Relaxed structures: SiC

A uniaxial stress strained SiC along [1-100]. Positive strain is tensile. The atoms and the rest of the lattice relaxed, so that the only stress is the imposed one.

SiC (P3m1), relaxed in PBEsol (VASP):
{"group": "P3m1", "cell": {"a": 3.083, "c": 7.836}, "sites": [["C", "1a", 0, 0, 0.1172], ["C", "1a", 0, 0, 0.3222], ["C", "1c", "2/3", "1/3", 0.6462], ["Si", "1b", "1/3", "2/3", 0.0315], ["Si", "1b", "1/3", "2/3", 0.7276], ["Si", "1c", "2/3", "1/3", 0.4054]]}

SiC (P3m1), -2% uniaxial strain along [1-100], relaxed in PBEsol (VASP):
{"group": "Cm", "cell": {"a": 5.234, "b": 3.097, "c": 7.849, "beta": 90.42}, "sites": [["C", "2a", 0.1651, 0.5, 0.1176], ["C", "2a", 0.1681, 0.5, 0.3219], ["C", "2a", 0.3344, 0, 0.6457], ["Si", "2a", 0.3333, 0, 0.4055], ["Si", "2a", 0.4995, 0.5, 0.7278], ["Si", "2a", 0.4998, 0.5, 0.0314]]}

SiC (P3m1), -1% uniaxial strain along [1-100], relaxed in PBEsol (VASP):
{"group": "Cm", "cell": {"a": 5.287, "b": 3.09, "c": 7.843, "beta": 90.2}, "sites": [["C", "2a", 0.1659, 0.5, 0.1174], ["C", "2a", 0.1674, 0.5, 0.3221], ["C", "2a", 0.3338, 0, 0.6459], ["Si", "2a", 0.3333, 0, 0.4055], ["Si", "2a", 0.4997, 0.5, 0.7277], ["Si", "2a", 0.4999, 0.5, 0.0314]]}

SiC (P3m1), +1% uniaxial strain along [1-100], relaxed in PBEsol (VASP):
{"group": "Cm", "cell": {"a": 5.394, "b": 3.078, "c": 7.829, "beta": 90.18}, "sites": [["C", "2a", 0.1671, 0.5, 0.6464], ["C", "2a", 0.3326, 0, 0.1169], ["C", "2a", 0.3339, 0, 0.3224], ["Si", "2a", 0.1667, 0.5, 0.4053], ["Si", "2a", 0.4998, 0.5, 0.7275], ["Si", "2a", 0.4998, 0.5, 0.0315]]}

SiC (P3m1), +2% uniaxial strain along [1-100], relaxed in PBEsol (VASP):
{"group": "Cm", "cell": {"a": 5.447, "b": 3.072, "c": 7.822, "beta": 90.34}, "sites": [["C", "2a", 0.1676, 0.5, 0.6467], ["C", "2a", 0.3319, 0, 0.1167], ["C", "2a", 0.3345, 0, 0.3225], ["Si", "2a", 0.1668, 0.5, 0.4053], ["Si", "2a", 0.4996, 0.5, 0.7274], ["Si", "2a", 0.4996, 0.5, 0.0315]]}

SiC (P3m1), +2% uniaxial strain along [1-100], other dimensions held, relaxed in PBEsol (VASP):
{"group": "Cm", "cell": {"a": 5.447, "b": 3.083, "c": 7.836, "beta": 90.0}, "sites": [["C", "2a", 0.1673, 0.5, 0.3534], ["C", "2a", 0.3322, 0, 0.8832], ["C", "2a", 0.3346, 0, 0.6775], ["Si", "2a", 0.1668, 0.5, 0.5947], ["Si", "2a", 0.4992, 0.5, 0.2727], ["Si", "2a", 0.5, 0.5, 0.9684]]}
